Relaxed structures: HfZrS2Se2

Biaxial strain was applied to HfZrS2Se2 in the (0001) plane. Positive strain is tensile. The atoms and the rest of the lattice relaxed, so that the only stress is the imposed one.

HfZrS2Se2 (P3m1), -1.2% biaxial strain in the (0001) plane, relaxed in PBE+D3(BJ) (VASP):
{"group": "P3m1", "cell": {"a": 3.627, "c": 11.856}, "sites": [["Hf", "1a", 0, 0, 0.9891], ["S", "1b", "1/3", "2/3", 0.8697], ["S", "1c", "2/3", "1/3", 0.6322], ["Se", "1b", "1/3", "2/3", 0.37], ["Se", "1c", "2/3", "1/3", 0.1278], ["Zr", "1a", 0, 0, 0.5111]]}

HfZrS2Se2 (P3m1), +1.2% biaxial strain in the (0001) plane, relaxed in PBE+D3(BJ) (VASP):
{"group": "P3m1", "cell": {"a": 3.715, "c": 11.741}, "sites": [["Hf", "1a", 0, 0, 0.9889], ["S", "1b", "1/3", "2/3", 0.8721], ["S", "1c", "2/3", "1/3", 0.6298], ["Se", "1b", "1/3", "2/3", 0.3719], ["Se", "1c", "2/3", "1/3", 0.126], ["Zr", "1a", 0, 0, 0.5113]]}

HfZrS2Se2 (P3m1), +2.4% biaxial strain in the (0001) plane, relaxed in PBE+D3(BJ) (VASP):
{"group": "P3m1", "cell": {"a": 3.759, "c": 11.677}, "sites": [["Hf", "1a", 0, 0, 0.9888], ["S", "1b", "1/3", "2/3", 0.8733], ["S", "1c", "2/3", "1/3", 0.6286], ["Se", "1b", "1/3", "2/3", 0.3728], ["Se", "1c", "2/3", "1/3", 0.125], ["Zr", "1a", 0, 0, 0.5114]]}

HfZrS2Se2 (P3m1), +2.4% biaxial strain in the (0001) plane, other dimensions held, relaxed in PBE+D3(BJ) (VASP):
{"group": "P3m1", "cell": {"a": 3.759, "c": 11.798}, "sites": [["Hf", "1a", 0, 0, 0.9889], ["S", "1b", "1/3", "2/3", 0.8744], ["S", "1c", "2/3", "1/3", 0.6275], ["Se", "1b", "1/3", "2/3", 0.3739], ["Se", "1c", "2/3", "1/3", 0.124], ["Zr", "1a", 0, 0, 0.5113]]}
